Relaxed structures: Ba3In2Ge2

Films of Ba3In2Ge2 were cut with (010) or (100) faces. Each has the bulk's composition, and bare surfaces. Indices refer to the conventional cell of the ordered crystal (Immm). The in-plane lattice was held at the bulk's, and all atoms relaxed.

The (010) surface of Ba3In2Ge2 (Immm), 10.1 Å film, relaxed in r2SCAN:
28
Lattice="20.7647 0 0 0 4.5191 0 0 0 20.5687" pbc="T T F"
Ba 10.382 2.26 6.138
Ba 6.019 0 6.319
Ba 14.746 0 6.319
In 1.461 2.26 6.709
In 19.304 2.26 6.709
Ge 2.806 0 7.276
Ge 17.959 0 7.276
Ge 7.356 2.26 8.383
Ge 13.409 2.26 8.383
In 8.941 0 8.452
In 11.824 0 8.452
Ba 3.813 2.26 9.417
Ba 16.952 2.26 9.417
Ba 0 0 9.465
Ba 10.382 2.26 11.104
Ba 6.57 0 11.152
Ba 14.195 0 11.152
In 1.441 2.26 12.117
In 19.323 2.26 12.117
Ge 3.027 0 12.186
Ge 17.738 0 12.186
Ge 7.576 2.26 13.292
Ge 13.188 2.26 13.292
In 8.921 0 13.86
In 11.843 0 13.86
Ba 4.364 2.26 14.249
Ba 16.401 2.26 14.249
Ba 0 0 14.431

The (010) surface of Ba3In2Ge2 (Immm), 10.1 Å film, relaxed in PBEsol:
28
Lattice="20.6 0 0 0 4.4681 0 0 0 20.5687" pbc="T T F"
Ba 10.3 2.234 6.269
Ba 6.008 0 6.405
Ba 14.592 0 6.405
In 1.468 2.234 6.87
In 19.132 2.234 6.87
Ge 2.849 0 7.359
Ge 17.751 0 7.359
Ge 7.304 2.234 8.414
Ge 13.296 2.234 8.414
In 8.877 0 8.538
In 11.723 0 8.538
Ba 0 0 9.416
Ba 3.834 2.234 9.472
Ba 16.766 2.234 9.472
Ba 6.466 0 11.097
Ba 14.134 0 11.097
Ba 10.3 2.234 11.152
In 1.423 2.234 12.031
In 19.177 2.234 12.031
Ge 2.996 0 12.155
Ge 17.604 0 12.155
Ge 7.451 2.234 13.21
Ge 13.149 2.234 13.21
In 8.832 0 13.699
In 11.768 0 13.699
Ba 4.292 2.234 14.164
Ba 16.308 2.234 14.164
Ba 0 0 14.3

The (100) surface of Ba3In2Ge2 (Immm), 11.2 Å film, relaxed in r2SCAN:
35
Lattice="20.7647 0 0 0 5.171 0 0 0 21.936" pbc="T T F"
Ba 10.382 2.586 6.194
In 1.452 2.586 6.283
In 19.313 2.586 6.283
Ba 3.99 0 6.354
Ba 16.774 0 6.354
Ge 7.491 0 6.57
Ge 13.273 0 6.57
Ba 0 0 8.608
In 8.984 0 8.687
In 11.781 0 8.687
Ge 2.906 2.586 8.658
Ba 6.536 2.586 8.681
Ba 14.228 2.586 8.681
Ge 17.859 2.586 8.658
Ba 3.874 0 10.968
Ge 7.472 0 10.968
Ge 13.293 0 10.968
Ba 16.891 0 10.968
In 1.407 2.586 10.968
Ba 10.382 2.586 10.968
In 19.357 2.586 10.968
In 8.984 0 13.249
In 11.781 0 13.249
Ba 0 0 13.328
Ge 2.906 2.586 13.278
Ba 6.536 2.586 13.255
Ba 14.228 2.586 13.255
Ge 17.859 2.586 13.278
Ge 7.491 0 15.366
Ge 13.273 0 15.366
Ba 3.99 0 15.582
Ba 16.774 0 15.582
In 1.452 2.586 15.653
Ba 10.382 2.586 15.742
In 19.313 2.586 15.653

The (100) surface of Ba3In2Ge2 (Immm), 11.2 Å film, relaxed in PBEsol:
35
Lattice="20.6 0 0 0 5.0458 0 0 0 21.936" pbc="T T F"
Ba 10.3 2.523 6.282
In 1.438 2.523 6.391
In 19.162 2.523 6.391
Ba 3.982 0 6.462
Ba 16.618 0 6.462
Ge 7.42 0 6.613
Ge 13.18 0 6.613
Ba 0 0 8.684
In 8.92 0 8.718
In 11.68 0 8.718
Ge 2.952 2.523 8.701
Ba 6.481 2.523 8.722
Ba 14.119 2.523 8.722
Ge 17.648 2.523 8.701
Ba 3.886 0 10.968
Ge 7.409 0 10.968
Ge 13.191 0 10.968
Ba 16.714 0 10.968
In 1.414 2.523 10.968
Ba 10.3 2.523 10.968
In 19.186 2.523 10.968
In 8.92 0 13.218
In 11.68 0 13.218
Ge 2.952 2.523 13.235
Ba 6.481 2.523 13.214
Ba 14.119 2.523 13.214
Ge 17.648 2.523 13.235
Ba 0 0 13.252
Ge 7.42 0 15.323
Ge 13.18 0 15.323
Ba 3.982 0 15.474
Ba 16.618 0 15.474
In 1.438 2.523 15.545
In 19.162 2.523 15.545
Ba 10.3 2.523 15.654
